Crystal record: Ca3MgPAsI2 (Pm)

This crystal was built from Ca4PAsI2 (P2/m) by replacing 25% of the Ca by Mg in an ordered pattern.

Our DFT code relaxed the cell in PBEsol, with our DFT code's soft PAW datasets, plane waves to 420 eV, Gaussian smearing of 0.02 eV. A copy was also relaxed with the hybrid HSE06 (VASP) and the hybrid HISS+SOC (our DFT code).

Computing times, on virtual CPUs of a shared Intel Xeon server
Method | k-points | One run
PBEsol (our DFT code) | 4×6×4 | 90 s on 1 CPU
r2SCAN (our DFT code) | 4×6×4 | 1.8 min on 1 CPU
HSE06 (VASP) | 3×4×3 | not given
HISS+SOC (our DFT code) | 3×4×3 | 3.6 min on 8 CPUs
HSE06 (our DFT code) | 3×4×3 | 89 s on 2 CPUs
One run is the wall time to compute the 8-atom cell from scratch, at fixed geometry with those k-points, plus any analysis of its bands, orbitals and charges, which differs between methods. Semilocal runs correct the energies, forces and stresses of HSE06 (VASP), HISS+SOC (our DFT code) and HSE06 (our DFT code) for a coarse k-mesh, and a single run's time leaves them out.

The formation energy's elemental references include the I2 molecule and orthorhombic P. HISS is a doubly range-separated hybrid on PBE, with exact exchange only at middle range. The HSE06 k-mesh is coarse, which can put its gap about 0.05 eV off.

The crystal is monoclinic (Pm). Its primitive cell in fractional coordinates:
a, b, c = 7.311, 4.225, 7.689 Å; α, β, γ = 90°, 107.67°, 90°
P 0.4978 0.5 0.9926
Mg 0.2989 0 0.8692
Ca 0.7344 0 0.1949
Ca 0.2277 0.5 0.1935
Ca 0.7609 0.5 0.7846
As 0.9986 0 0.9848
I 0.9934 0.5 0.487
I 0.4884 0 0.4934

At 0 K, PBEsol finds no imaginary vibration at the zone centre. Its PBEsol energy of mixing from Ca4PAsI2 and Mg4PAsI2 in the P2/m structure is −14 meV/atom.

Property | PBEsol | HSE06 | HISS+SOC
Band gap (eV) | 1.25 | 2.10 | 2.33
Formation energy (eV/atom) | −1.354 | −1.419 | n/a
Volume per atom (Å³) | 28.29 | 29.68 | 29.58
Mean static permittivity | 12.6 | n/a | n/a
Bulk modulus (GPa) | 33 | n/a | n/a
Harmonic-mean electron mass (m_e) | 0.425 | n/a | 0.418

In PBEsol the gap is indirect; the valence edge is mainly As p; the conduction edge is mainly Ca d.